NaLi2N (I-4m2)

This crystal was derived from NaH2N (C2) by replacing H by Li.

How was it computed?
The geometry is from PBEsol (Quantum ESPRESSO, 80 Ry cutoff) under symmetry constraints. Single-point runs followed with the hybrid HSE06 (VASP) and v2-sregTM (VASP). Values from the machine-learned potential MACE-MPA-0 follow a separate relaxation.

Computing times, on virtual CPUs of a shared Intel Xeon server
Method | k-points | One run
PBEsol (Quantum ESPRESSO) | 7×7×8 | 1.8 min on 1 CPU
v2-sregTM (VASP) | 7×7×8 | not given
r2SCAN (Quantum ESPRESSO) | 7×7×8 | 2.4 min on 4 CPUs
HSE06 (VASP) | 4×4×4 | not given
CAM-B3LYP (VASP) | 4×4×4 | not given
RPA@r2SCAN (VASP) | n/a | not given
MACE-MPA-0 | n/a | under 1 s on 1 CPU
One run is the wall time to compute the 4-atom cell from scratch, at fixed geometry with those k-points, plus any analysis of its bands, orbitals and charges, which differs between methods. The RPA's time for a cell covers about twenty starts of its program, on the primitive cell and several k-meshes, which count as one run.

The cell's proportions changed by 44% as it relaxed. A machine-learned potential finds that this structure, once disturbed, distorts and gains at least 9 meV per atom. v2-sregTM is a simplified and regularised form of Tao and Mo's meta-GGA. v2-sregTM typically makes a semiconductor's gap 0.9 eV too narrow.

Where are the atoms?
Tetragonal, I-4m2 (No. 119), with a = 3.694 Å, c = 8.188 Å
Li 4e (0, 0, 0.193)
N 2c (0, 1/2, 1/4)
Na 2b (0, 0, 1/2)

What does the calculation predict?
Property | Method and value
Band gap (eV) | PBEsol gives 0.11, HSE06 gives 0.83, v2-sregTM gives 0.20
Formation energy (eV/atom) | PBEsol gives −0.196, MACE-MPA-0 gives −0.159
Volume per atom (Å³) | PBEsol gives 13.97, MACE-MPA-0 gives 14.36
Bulk modulus (GPa) | PBEsol gives 33, MACE-MPA-0 gives 28
Shear modulus (GPa) | PBEsol gives 14, MACE-MPA-0 gives 16
Highest TO phonon at Γ (cm⁻¹) | MACE-MPA-0 gives 693

CAM-B3LYP typically makes a semiconductor's gap 2.5 eV too wide. The hybrid CAM-B3LYP in the program VASP disagrees on the band gap, giving 3.55 eV.

What is known of its stability?
At 0 K, PBEsol in the program VASP finds no imaginary vibration at the zone centre, though MACE-MPA-0 finds it unstable, with imaginary vibration in a supercell of 32 atoms (down to 80i cm⁻¹). The RPA's numerical error is about 5 meV per atom in a crystal with a clear gap and 15 in one without, or at times three times that, so it doesn't resolve smaller differences. In RPA@r2SCAN (VASP), at the PBEsol geometry and so with some strain energy, this crystal's formation energy from the elements is −0.225 eV/atom.